Relaxed structures: Nb2InC

In Nb2InC, every Nb atom was replaced by V, Hf or Ta. Each began in the structure of Nb2InC, and the atoms and the lattice relaxed within its symmetry.

Nb2InC (P63/mmc), relaxed in PW91 (VASP):
{"group": "P6_3/mmc", "cell": {"a": 3.196, "c": 14.486}, "sites": [["C", "2a", 0, 0, 0], ["In", "2d", "1/3", "2/3", 0.75], ["Nb", "4f", "1/3", "2/3", 0.0819]]}

Nb2InC (P63/mmc), relaxed in LAK (VASP):
{"group": "P6_3/mmc", "cell": {"a": 3.211, "c": 14.689}, "sites": [["C", "2a", 0, 0, 0], ["In", "2d", "1/3", "2/3", 0.75], ["Nb", "4f", "1/3", "2/3", 0.0814]]}

V2InC (P63/mmc), relaxed in PBE (Quantum ESPRESSO):
{"group": "P6_3/mmc", "cell": {"a": 3.022, "c": 13.592}, "sites": [["C", "2a", 0, 0, 0], ["In", "2d", "1/3", "2/3", 0.75], ["V", "4f", "1/3", "2/3", 0.0773]]}

V2InC (P63/mmc), relaxed in PW91 (VASP):
{"group": "P6_3/mmc", "cell": {"a": 3.028, "c": 13.594}, "sites": [["C", "2a", 0, 0, 0], ["In", "2d", "1/3", "2/3", 0.75], ["V", "4f", "1/3", "2/3", 0.0773]]}

V2InC (P63/mmc), relaxed in LAK (VASP):
{"group": "P6_3/mmc", "cell": {"a": 3.039, "c": 13.738}, "sites": [["C", "2a", 0, 0, 0], ["In", "2d", "1/3", "2/3", 0.75], ["V", "4f", "1/3", "2/3", 0.0773]]}

Hf2InC (P63/mmc), relaxed in PBE (Quantum ESPRESSO):
{"group": "P6_3/mmc", "cell": {"a": 3.327, "c": 14.887}, "sites": [["C", "2a", 0, 0, 0], ["Hf", "4f", "1/3", "2/3", 0.0818], ["In", "2d", "1/3", "2/3", 0.75]]}

Hf2InC (P63/mmc), relaxed in PW91 (VASP):
{"group": "P6_3/mmc", "cell": {"a": 3.327, "c": 14.874}, "sites": [["C", "2a", 0, 0, 0], ["Hf", "4f", "1/3", "2/3", 0.0818], ["In", "2d", "1/3", "2/3", 0.75]]}

Hf2InC (P63/mmc), relaxed in LAK (VASP):
{"group": "P6_3/mmc", "cell": {"a": 3.34, "c": 14.995}, "sites": [["C", "2a", 0, 0, 0], ["Hf", "4f", "1/3", "2/3", 0.0811], ["In", "2d", "1/3", "2/3", 0.75]]}

Ta2InC (P63/mmc), relaxed in PBE (Quantum ESPRESSO):
{"group": "P6_3/mmc", "cell": {"a": 3.169, "c": 14.487}, "sites": [["C", "2a", 0, 0, 0], ["In", "2d", "1/3", "2/3", 0.75], ["Ta", "4f", "1/3", "2/3", 0.0828]]}

Ta2InC (P63/mmc), relaxed in PW91 (VASP):
{"group": "P6_3/mmc", "cell": {"a": 3.178, "c": 14.497}, "sites": [["C", "2a", 0, 0, 0], ["In", "2d", "1/3", "2/3", 0.75], ["Ta", "4f", "1/3", "2/3", 0.0828]]}

Ta2InC (P63/mmc), relaxed in LAK (VASP):
{"group": "P6_3/mmc", "cell": {"a": 3.17, "c": 14.73}, "sites": [["C", "2a", 0, 0, 0], ["In", "2d", "1/3", "2/3", 0.75], ["Ta", "4f", "1/3", "2/3", 0.0829]]}

Hf2InC (P63/mmc), held on the lattice of Nb2InC, relaxed in PBE (Quantum ESPRESSO):
{"group": "P6_3/mmc", "cell": {"a": 3.19, "c": 14.485}, "sites": [["C", "2a", 0, 0, 0], ["Hf", "4f", "1/3", "2/3", 0.0845], ["In", "2d", "1/3", "2/3", 0.75]]}

Hf2InC (P63/mmc), held on the lattice of Nb2InC, relaxed in PW91 (VASP):
{"group": "P6_3/mmc", "cell": {"a": 3.196, "c": 14.487}, "sites": [["C", "2a", 0, 0, 0], ["Hf", "4f", "1/3", "2/3", 0.0844], ["In", "2d", "1/3", "2/3", 0.75]]}

Hf2InC (P63/mmc), held on the lattice of Nb2InC, relaxed in LAK (VASP):
{"group": "P6_3/mmc", "cell": {"a": 3.211, "c": 14.691}, "sites": [["C", "2a", 0, 0, 0], ["Hf", "4f", "1/3", "2/3", 0.0834], ["In", "2d", "1/3", "2/3", 0.75]]}
